Relaxed structures: Li4WO4

Films of Li4WO4 with (101) faces were cut to different thicknesses. Each has the bulk's composition, and bare surfaces. Indices refer to the conventional cell of the ordered crystal (I4/m). The in-plane lattice was held at the bulk's, and all atoms relaxed.

Li4WO4 (I4/m), relaxed in PBE (VASP):
{"group": "I4/m", "cell": {"a": 7.792, "c": 3.103}, "sites": [["Li", "8h", 0.1535, 0.3279, 0], ["O", "8h", 0.0779, 0.7634, 0], ["W", "2a", 0, 0, 0]]}

The (101) surface of Li4WO4 (I4/m), 5.9 Å film, relaxed in PBE (VASP):
18
Lattice="5.7241 0.0119 0 -0.4321 5.7078 0 0 0 17.8746" pbc="T T F"
Li 1.108 2.615 6.489
O 1.906 4.336 6.788
Li 3.281 0.291 6.936
O 5.216 3.368 7.268
W 0.238 5.081 7.275
O 1.578 1.072 7.535
Li 3.426 3.774 7.888
O 4.815 0.093 8.111
Li -0.094 1.865 8.497
Li 2.321 1.384 9.377
O 3.136 3.167 9.764
Li 4.092 5.194 9.986
O 0.649 2.176 10.34
W 1.556 3.875 10.599
O 2.302 5.599 10.607
Li 4.669 2.97 10.938
O -0.112 4.62 11.086
Li 1.119 0.634 11.385

The (101) surface of Li4WO4 (I4/m), 8.8 Å film, relaxed in PBE (VASP):
27
Lattice="5.7241 0.0119 0 -0.4321 5.7078 0 0 0 20.8095" pbc="T T F"
Li 1.264 2.456 6.615
O 2.055 4.182 6.869
Li 3.36 0.184 7.095
O 5.352 3.156 7.311
O 1.699 0.912 7.617
W 0.499 4.795 7.739
Li 3.62 3.685 7.899
O 4.512 5.585 8.097
Li -0.063 1.653 8.469
Li 2.174 1.55 9.446
O 2.976 3.375 9.712
Li 3.9 5.249 9.976
O 0.424 2.241 10.178
W 1.34 4.068 10.405
O 2.688 0.187 10.632
Li 4.504 2.899 10.834
O -0.295 4.761 11.097
Li 0.938 0.878 11.364
Li 3.175 0.775 12.341
O 3.893 2.563 12.712
Li 4.784 4.463 12.91
W 2.182 3.341 13.071
O 1.414 1.516 13.193
O 3.052 4.992 13.498
Li 5.477 2.256 13.714
O 0.626 3.955 13.94
Li 1.417 5.68 14.194

The (101) surface of Li4WO4 (I4/m), 11.7 Å film, relaxed in PBE (VASP):
36
Lattice="5.7241 0.0119 0 -0.4321 5.7078 0 0 0 23.7444" pbc="T T F"
Li 1.031 2.719 6.454
O 1.817 4.439 6.72
Li 3.167 0.398 6.92
O 5.124 3.463 7.178
W 0.159 5.166 7.263
O 1.475 1.17 7.471
Li 3.325 3.863 7.802
O 4.713 0.194 8.017
Li 5.478 1.977 8.418
Li 2.166 1.615 9.349
O 2.97 3.386 9.607
Li 3.895 5.209 9.865
O 0.485 2.419 10.158
O 2.552 0.084 10.598
W 1.396 4.023 10.683
Li 4.419 3.039 10.853
O 5.346 4.847 11.102
Li 0.802 0.887 11.375
Li 3.197 0.721 12.37
O 3.944 2.482 12.643
Li 4.872 4.289 12.891
O 1.446 1.524 13.147
W 2.17 3.293 13.061
O 3.082 4.897 13.586
Li 5.395 2.119 13.88
O 0.596 3.93 14.137
Li 1.4 5.701 14.395
Li 3.813 5.351 15.326
O 5.01 1.426 15.727
Li 0.241 3.453 15.942
O 2.524 0.438 16.274
W 3.407 2.15 16.481
O 4.167 3.865 16.566
Li 0.832 1.21 16.824
O 1.749 2.877 17.025
Li 2.535 4.597 17.291
